Relaxed structures: La2CoPt3Ge4

In La2CoPt3Ge4, one Pt atom in 9 (4-fold site) was replaced by Rh, Pd or Au. All runs used one cell of 30 atoms, in which the atoms and the lattice relaxed.

La2CoPt3Ge4 (C222), spin-polarized, relaxed in PBEsol:
{"group": "C222", "cell": {"a": 6.063, "b": 6.082, "c": 10.055}, "sites": [["Co", "2a", 0, 0, 0], ["Ge", "2c", 0, 0.5, 0.5], ["Ge", "2d", 0, 0, 0.5], ["Ge", "4k", 0.25, 0.25, 0.1233], ["La", "4k", 0.25, 0.25, 0.7505], ["Pt", "2b", 0, 0.5, 0], ["Pt", "4k", 0.25, 0.25, 0.3713]]}

La2CoPt3Ge4 (C222), spin-polarized, relaxed in r2SCAN:
{"group": "C222", "cell": {"a": 6.161, "b": 6.162, "c": 10.033}, "sites": [["Co", "2a", 0, 0, 0], ["Ge", "2c", 0, 0.5, 0.5], ["Ge", "2d", 0, 0, 0.5], ["Ge", "4k", 0.25, 0.25, 0.1225], ["La", "4k", 0.25, 0.25, 0.7511], ["Pt", "2b", 0, 0.5, 0], ["Pt", "4k", 0.25, 0.25, 0.3748]]}

Rh substituting for Pt (4-fold site) in La2CoPt3Ge4 (C222), 1 in 9, spin-polarized, relaxed in PBEsol:
{"group": "C222", "cell": {"a": 6.066, "b": 18.162, "c": 10.052}, "sites": [["Co", "2a", 0, 0, 0], ["Co", "4g", 0, 0.3337, 0], ["Ge", "2c", 0, 0.5, 0.5], ["Ge", "2d", 0, 0, 0.5], ["Ge", "4h", 0, 0.1662, 0.5], ["Ge", "4h", 0, 0.3337, 0.5], ["Ge", "4k", 0.25, 0.25, 0.1237], ["Ge", "8l", 0.2467, 0.4175, 0.8798], ["La", "4k", 0.25, 0.25, 0.7498], ["La", "8l", 0.2497, 0.0831, 0.2488], ["Pt", "4g", 0, 0.1671, 0], ["Pt", "4k", 0.25, 0.25, 0.3713], ["Pt", "8l", 0.2499, 0.4169, 0.6307], ["Rh", "2b", 0, 0.5, 0]]}

Rh substituting for Pt (4-fold site) in La2CoPt3Ge4 (C222), 1 in 9, spin-polarized, relaxed in r2SCAN (doubtful):
{"group": "C222", "cell": {"a": 6.16, "b": 18.452, "c": 10.008}, "sites": [["Co", "2a", 0, 0, 0], ["Co", "4g", 0, 0.3335, 0], ["Ge", "2c", 0, 0.5, 0.5], ["Ge", "2d", 0, 0, 0.5], ["Ge", "4h", 0, 0.1663, 0.5], ["Ge", "4h", 0, 0.3338, 0.5], ["Ge", "4k", 0.25, 0.25, 0.1225], ["Ge", "8l", 0.2468, 0.4176, 0.8811], ["La", "4k", 0.25, 0.25, 0.7505], ["La", "8l", 0.2497, 0.0832, 0.2483], ["Pt", "4g", 0, 0.167, 0], ["Pt", "4k", 0.25, 0.25, 0.375], ["Pt", "8l", 0.25, 0.0831, 0.6271], ["Rh", "2b", 0, 0.5, 0]]}

Pd substituting for Pt (4-fold site) in La2CoPt3Ge4 (C222), 1 in 9, spin-polarized, relaxed in PBEsol:
{"group": "C222", "cell": {"a": 6.088, "b": 18.2, "c": 10.038}, "sites": [["Co", "2a", 0, 0, 0], ["Co", "4g", 0, 0.3329, 0], ["Ge", "2c", 0, 0.5, 0.5], ["Ge", "2d", 0, 0, 0.5], ["Ge", "4h", 0, 0.1663, 0.5], ["Ge", "4h", 0, 0.3336, 0.5], ["Ge", "4k", 0.25, 0.25, 0.1239], ["Ge", "8l", 0.2497, 0.4165, 0.8779], ["La", "4k", 0.25, 0.25, 0.7497], ["La", "8l", 0.2492, 0.0835, 0.2494], ["Pd", "2b", 0, 0.5, 0], ["Pt", "4g", 0, 0.1672, 0], ["Pt", "4k", 0.25, 0.25, 0.3722], ["Pt", "8l", 0.2499, 0.4169, 0.6292]]}

Pd substituting for Pt (4-fold site) in La2CoPt3Ge4 (C222), 1 in 9, spin-polarized, relaxed in r2SCAN:
{"group": "C222", "cell": {"a": 6.165, "b": 18.499, "c": 10.022}, "sites": [["Co", "2a", 0, 0, 0], ["Co", "4g", 0, "1/3", 0], ["Ge", "2c", 0, 0.5, 0.5], ["Ge", "2d", 0, 0, 0.5], ["Ge", "4h", 0, 0.1663, 0.5], ["Ge", "4h", 0, 0.3336, 0.5], ["Ge", "4k", 0.25, 0.25, 0.1235], ["Ge", "8l", 0.249, 0.0839, 0.8785], ["La", "4k", 0.25, 0.25, 0.7501], ["La", "8l", 0.2491, 0.0835, 0.2485], ["Pd", "2b", 0, 0.5, 0], ["Pt", "4g", 0, 0.168, 0], ["Pt", "4k", 0.25, 0.25, 0.3758], ["Pt", "8l", 0.2498, 0.4169, 0.6256]]}

Au substituting for Pt (4-fold site) in La2CoPt3Ge4 (C222), 1 in 9, spin-polarized, relaxed in PBEsol:
{"group": "C222", "cell": {"a": 6.088, "b": 18.234, "c": 10.084}, "sites": [["Au", "2b", 0, 0.5, 0], ["Co", "2a", 0, 0, 0], ["Co", "4g", 0, 0.3322, 0], ["Ge", "2c", 0, 0.5, 0.5], ["Ge", "2d", 0, 0, 0.5], ["Ge", "4h", 0, 0.1669, 0.5], ["Ge", "4h", 0, 0.3332, 0.5], ["Ge", "4k", 0.25, 0.25, 0.1245], ["Ge", "8l", 0.2451, 0.0851, 0.8733], ["La", "4k", 0.25, 0.25, 0.7503], ["La", "8l", 0.2497, 0.0836, 0.2502], ["Pt", "4g", 0, 0.1675, 0], ["Pt", "4k", 0.25, 0.25, 0.372], ["Pt", "8l", 0.2499, 0.0834, 0.6269]]}

Au substituting for Pt (4-fold site) in La2CoPt3Ge4 (C222), 1 in 9, spin-polarized, relaxed in r2SCAN:
{"group": "C222", "cell": {"a": 6.165, "b": 18.508, "c": 10.086}, "sites": [["Au", "2b", 0, 0.5, 0], ["Co", "2a", 0, 0, 0], ["Co", "4g", 0, 0.3329, 0], ["Ge", "2c", 0, 0.5, 0.5], ["Ge", "2d", 0, 0, 0.5], ["Ge", "4h", 0, 0.1671, 0.5], ["Ge", "4h", 0, 0.333, 0.5], ["Ge", "4k", 0.25, 0.25, 0.1239], ["Ge", "8l", 0.2445, 0.0855, 0.8729], ["La", "4k", 0.25, 0.25, 0.7514], ["La", "8l", 0.2499, 0.0836, 0.2495], ["Pt", "4g", 0, 0.1678, 0], ["Pt", "4k", 0.25, 0.25, 0.3752], ["Pt", "8l", 0.2498, 0.0835, 0.623]]}
